Relaxed structures: YScSi2O7

In YScSi2O7, a fraction x of the Sc atoms was replaced by La. Every composition used one cell of 22 atoms with 2 of these sites, and the atoms and the lattice relaxed.

YLaSi2O7 (C2), relaxed in LDA (VASP):
{"group": "C2", "cell": {"a": 7.028, "b": 9.041, "c": 4.695, "beta": 100.69}, "sites": [["La", "2a", 0, 0.708, 0], ["O", "2b", 0, 0.9634, 0.5], ["O", "4c", 0.1273, 0.5028, 0.2795], ["O", "4c", 0.2153, 0.1512, 0.2352], ["O", "4c", 0.2434, 0.3567, 0.775], ["Si", "4c", 0.216, 0.9985, 0.4203], ["Y", "2a", 0, 0.3103, 0]]}
